Computed properties of WTiMo2S8 (Pm)

WTiMo2S8 was derived from WTiMo2Te8 (Pm; itself made from MoTe2 by substitution) by replacing Te by S.

How was it computed?
We optimised the atoms and lattice with plane-wave PBE+D3(BJ) in VASP, keeping the symmetry.

Computing times, on virtual CPUs of a shared server
Method | k-points | One run
PBE+D3(BJ) (VASP) | 6×10×3 | 3.5 min on 6 CPUs
r2SCAN+rVV10 (VASP) | 6×10×3 | 7.2 min on 8 CPUs
One run is the wall time to compute the 12-atom cell from scratch, at fixed geometry with those k-points, plus any analysis of its bands, orbitals and charges, which differs between methods.

The density of states is a broadened average over interpolated bands, and can be 20% or more from the value at the Fermi level itself. The formation energy's elemental references include the S8 molecule. The k-mesh alone can make changes of about 3% in the density of states, so its trend here is hardly resolved.

Where are the atoms?
data_WTiMo2S8
_symmetry_space_group_name_H-M 'Pm'
_symmetry_Int_Tables_number 6
_cell_length_a 5.645
_cell_length_b 3.206
_cell_length_c 11.882
_cell_angle_alpha 90
_cell_angle_beta 98.46
_cell_angle_gamma 90
loop_
_atom_site_label
_atom_site_fract_x
_atom_site_fract_y
_atom_site_fract_z
Ti1 0.2515 0.5 0.5007
Mo1 0.2012 0 0.0056
Mo2 0.7492 0 0.5
S1 0.3841 0.5 0.8858
S2 0.6161 0 0.1137
S3 0.8673 0 0.854
S4 0.1289 0.5 0.1449
S5 0.4578 0 0.6299
S6 0.542 0.5 0.3696
S7 0.9609 0.5 0.6295
S8 0.0456 0 0.3725
W1 0.7954 0.5 0.9938

What does the calculation predict?
Method | Formation energy (eV/atom) | Volume per atom (Å³) | Density of states within 0.4 eV of E_F (states/eV per atom)
PBE+D3(BJ) | −0.914 | 17.72 | 0.41

It has no band gap in PBE+D3(BJ), and the states at the Fermi level are mainly Mo d and S p.